Relaxed structures: Ga4AsP3

In Ga4AsP3, one As atom in 4 was replaced by Ge or Sb. All runs used one cell of 32 atoms, in which the atoms and the lattice relaxed.

Ge substituting for As in Ga4AsP3 (P-43m), 1 in 4, relaxed in PBEsol (Quantum ESPRESSO):
{"group": "I-43m", "cell": {"a": 10.981}, "sites": [["As", "6b", 0, 0, 0.5], ["Ga", "8c", 0.1257, 0.1257, 0.1257], ["Ga", "24g", 0.1271, 0.1271, 0.6278], ["Ge", "2a", 0, 0, 0], ["P", "24g", 0.0006, 0.2502, 0.2502]]}

Sb substituting for As in Ga4AsP3 (P-43m), 1 in 4, relaxed in PBEsol (Quantum ESPRESSO):
{"group": "I-43m", "cell": {"a": 11.042}, "sites": [["As", "6b", 0, 0, 0.5], ["Ga", "8c", 0.1337, 0.1337, 0.1337], ["Ga", "24g", 0.1262, 0.1262, 0.6272], ["P", "24g", 0.0002, 0.2519, 0.2519], ["Sb", "2a", 0, 0, 0]]}
